Relaxed structures: Al4B3P3As4

One point defect at a time was put into Al4B3P3As4: P vacancy (site 1 of 3); As vacancy (site 3 of 4); P-on-As antisite (site 4 of 4). The perfect cell has 56 atoms. Its lattice was held, and the atoms relaxed.

A neutral P vacancy (site 1 of 3) in Al4B3P3As4 (R3m), 56-atom cell, spin-polarized, relaxed in r2SCAN:
{"group": "R3m", "cell": {"a": 7.348, "c": 64.665}, "sites": [["Al", "3a", 0, 0, 0.1424], ["Al", "3a", 0, 0, 0.5706], ["Al", "3a", 0, 0, 0.7079], ["Al", "3a", 0, 0, 0.9981], ["Al", "9b", 0.0018, 0.5009, 0.7142], ["Al", "9b", 0.1673, 0.3346, 0.4766], ["Al", "9b", 0.1678, 0.3356, 0.9045], ["Al", "9b", 0.181, 0.362, 0.3329], ["As", "3a", 0, 0, 0.1036], ["As", "3a", 0, 0, 0.2545], ["As", "3a", 0, 0, 0.3962], ["As", "3a", 0, 0, 0.826], ["As", "9b", 0.0011, 0.5006, 0.2532], ["As", "9b", 0.0016, 0.5008, 0.8254], ["As", "9b", 0.0129, 0.5064, 0.3948], ["As", "9b", 0.1674, 0.3348, 0.4382], ["B", "3a", 0, 0, 0.2869], ["B", "3a", 0, 0, 0.4281], ["B", "3a", 0, 0, 0.8582], ["B", "9b", 0.0013, 0.5007, 0.8578], ["B", "9b", 0.0027, 0.5014, 0.2855], ["B", "9b", 0.0065, 0.5032, 0.4273], ["P", "3a", 0, 0, 0.5337], ["P", "3a", 0, 0, 0.9614], ["P", "9b", 0.1675, 0.3349, 0.8675], ["P", "9b", 0.1679, 0.3357, 0.0114], ["P", "9b", 0.1708, 0.3415, 0.2956]]}

A neutral P vacancy (site 1 of 3) in Al4B3P3As4 (R3m), 56-atom cell, spin-polarized, relaxed in PBEsol (doubtful):
{"group": "R3m", "cell": {"a": 7.301, "c": 64.73}, "sites": [["Al", "3a", 0, 0, 0.1423], ["Al", "3a", 0, 0, 0.5704], ["Al", "3a", 0, 0, 0.7067], ["Al", "3a", 0, 0, 0.9983], ["Al", "9b", 0.0041, 0.502, 0.7135], ["Al", "9b", 0.1671, 0.3342, 0.4765], ["Al", "9b", 0.168, 0.3361, 0.9043], ["Al", "9b", 0.1904, 0.3809, 0.3328], ["As", "3a", 0, 0, 0.1036], ["As", "3a", 0, 0, 0.2548], ["As", "3a", 0, 0, 0.3963], ["As", "3a", 0, 0, 0.8262], ["As", "9b", 0.0007, 0.5004, 0.2536], ["As", "9b", 0.0017, 0.5008, 0.8258], ["As", "9b", 0.0161, 0.5081, 0.3953], ["As", "9b", 0.1672, 0.3344, 0.4381], ["B", "3a", 0, 0, 0.2872], ["B", "3a", 0, 0, 0.4281], ["B", "3a", 0, 0, 0.8583], ["B", "9b", 0.0011, 0.5005, 0.858], ["B", "9b", 0.0026, 0.5013, 0.2858], ["B", "9b", 0.0049, 0.5025, 0.4275], ["P", "3a", 0, 0, 0.5336], ["P", "3a", 0, 0, 0.9615], ["P", "9b", 0.1674, 0.3347, 0.8673], ["P", "9b", 0.17, 0.34, 0.2955], ["P", "9b", 0.1704, 0.3408, 0.0109]]}

A neutral As vacancy (site 3 of 4) in Al4B3P3As4 (R3m), 56-atom cell, spin-polarized, relaxed in r2SCAN (doubtful: the result may have an error that comes from the set-up or the analysis):
{"group": "R3m", "cell": {"a": 7.348, "c": 64.665}, "sites": [["Al", "3a", 0, 0, 0.1437], ["Al", "3a", 0, 0, 0.5703], ["Al", "3a", 0, 0, 0.7142], ["Al", "3a", 0, 0, 0.9975], ["Al", "9b", 0.0001, 0.5001, 0.9973], ["Al", "9b", 0.167, 0.3341, 0.9035], ["Al", "9b", 0.1674, 0.3348, 0.0478], ["Al", "9b", 0.1897, 0.3794, 0.4773], ["As", "3a", 0, 0, 0.1055], ["As", "3a", 0, 0, 0.2525], ["As", "3a", 0, 0, 0.3973], ["As", "9b", 0.0001, 0.5, 0.3965], ["As", "9b", 0.167, 0.334, 0.5857], ["As", "9b", 0.1681, 0.3362, 0.4391], ["As", "9b", 0.1694, 0.3387, 0.1585], ["B", "3a", 0, 0, 0.2847], ["B", "3a", 0, 0, 0.4296], ["B", "3a", 0, 0, 0.8617], ["B", "9b", 0.0009, 0.5004, 0.4285], ["B", "9b", 0.1668, 0.3336, 0.6179], ["B", "9b", 0.1684, 0.3368, 0.1907], ["P", "3a", 0, 0, 0.5336], ["P", "3a", 0, 0, 0.6779], ["P", "3a", 0, 0, 0.9607], ["P", "9b", 0, 0.5, 0.9606], ["P", "9b", 0.004, 0.502, 0.5334], ["P", "9b", 0.167, 0.334, 0.0114]]}

A neutral As vacancy (site 3 of 4) in Al4B3P3As4 (R3m), 56-atom cell, spin-polarized, relaxed in PBEsol (doubtful: the result may have an error that comes from the set-up or the analysis):
{"group": "R3m", "cell": {"a": 7.301, "c": 64.73}, "sites": [["Al", "3a", 0, 0, 0.1438], ["Al", "3a", 0, 0, 0.57], ["Al", "3a", 0, 0, 0.7141], ["Al", "3a", 0, 0, 0.9973], ["Al", "9b", 0.0008, 0.5004, 0.997], ["Al", "9b", 0.0019, 0.501, 0.5696], ["Al", "9b", 0.168, 0.3359, 0.0479], ["Al", "9b", 0.1955, 0.391, 0.4776], ["As", "3a", 0, 0, 0.1056], ["As", "3a", 0, 0, 0.2522], ["As", "3a", 0, 0, 0.3981], ["As", "9b", 0.0004, 0.5002, 0.3968], ["As", "9b", 0.1668, 0.3337, 0.5858], ["As", "9b", 0.1687, 0.3374, 0.4394], ["As", "9b", 0.1712, 0.3424, 0.1585], ["B", "3a", 0, 0, 0.2844], ["B", "3a", 0, 0, 0.4303], ["B", "3a", 0, 0, 0.8637], ["B", "9b", 0.0011, 0.5006, 0.4288], ["B", "9b", 0.1668, 0.3335, 0.6179], ["B", "9b", 0.1702, 0.3404, 0.1904], ["P", "3a", 0, 0, 0.5333], ["P", "3a", 0, 0, 0.6778], ["P", "3a", 0, 0, 0.9604], ["P", "9b", 0.0005, 0.5002, 0.9602], ["P", "9b", 0.0051, 0.5025, 0.5328], ["P", "9b", 0.1672, 0.3343, 0.0115]]}

A neutral P-on-As antisite (site 4 of 4) in Al4B3P3As4 (R3m), 56-atom cell, relaxed in r2SCAN:
{"group": "R3m", "cell": {"a": 7.348, "c": 64.665}, "sites": [["Al", "3a", 0, 0, 0.1435], ["Al", "3a", 0, 0, 0.5705], ["Al", "3a", 0, 0, 0.7141], ["Al", "3a", 0, 0, 0.9973], ["Al", "9b", 0.001, 0.5005, 0.9972], ["Al", "9b", 0.1668, 0.3336, 0.0476], ["Al", "9b", 0.167, 0.3341, 0.477], ["Al", "9b", 0.1706, 0.3412, 0.9043], ["As", "3a", 0, 0, 0.1054], ["As", "3a", 0, 0, 0.3966], ["As", "3a", 0, 0, 0.8262], ["As", "9b", 0.0003, 0.5001, 0.8258], ["As", "9b", 0.0004, 0.5002, 0.3964], ["As", "9b", 0.1669, 0.3337, 0.4389], ["As", "9b", 0.167, 0.334, 0.5859], ["B", "3a", 0, 0, 0.2837], ["B", "3a", 0, 0, 0.4287], ["B", "3a", 0, 0, 0.8584], ["B", "9b", 0.0003, 0.5001, 0.4285], ["B", "9b", 0.0007, 0.5004, 0.858], ["B", "9b", 0.001, 0.5005, 0.2846], ["P", "3a", 0, 0, 0.253], ["P", "3a", 0, 0, 0.5339], ["P", "3a", 0, 0, 0.6776], ["P", "3a", 0, 0, 0.9607], ["P", "9b", 0.0003, 0.5001, 0.9604], ["P", "9b", 0.1668, 0.3335, 0.0113], ["P", "9b", 0.1676, 0.3352, 0.8675]]}

A neutral P-on-As antisite (site 4 of 4) in Al4B3P3As4 (R3m), 56-atom cell, relaxed in PBEsol:
{"group": "R3m", "cell": {"a": 7.301, "c": 64.73}, "sites": [["Al", "3a", 0, 0, 0.0703], ["Al", "3a", 0, 0, 0.2139], ["Al", "3a", 0, 0, 0.4971], ["Al", "3a", 0, 0, 0.6434], ["Al", "9b", 0.0012, 0.5006, 0.4969], ["Al", "9b", 0.1668, 0.3336, 0.5475], ["Al", "9b", 0.1672, 0.3343, 0.9769], ["Al", "9b", 0.1709, 0.3419, 0.4041], ["As", "3a", 0, 0, 0.3266], ["As", "3a", 0, 0, 0.6053], ["As", "3a", 0, 0, 0.8969], ["As", "9b", 0.0003, 0.5001, 0.3261], ["As", "9b", 0.0006, 0.5003, 0.8967], ["As", "9b", 0.1669, 0.3338, 0.9388], ["As", "9b", 0.1671, 0.3341, 0.0861], ["B", "3a", 0, 0, 0.3586], ["B", "3a", 0, 0, 0.7838], ["B", "3a", 0, 0, 0.9288], ["B", "9b", 0.0003, 0.5002, 0.9287], ["B", "9b", 0.0007, 0.5003, 0.3581], ["B", "9b", 0.0008, 0.5004, 0.7847], ["P", "3a", 0, 0, 0.0338], ["P", "3a", 0, 0, 0.1776], ["P", "3a", 0, 0, 0.4604], ["P", "3a", 0, 0, 0.7532], ["P", "9b", 0.0005, 0.5002, 0.4602], ["P", "9b", 0.1668, 0.3335, 0.5113], ["P", "9b", 0.1676, 0.3353, 0.3674]]}
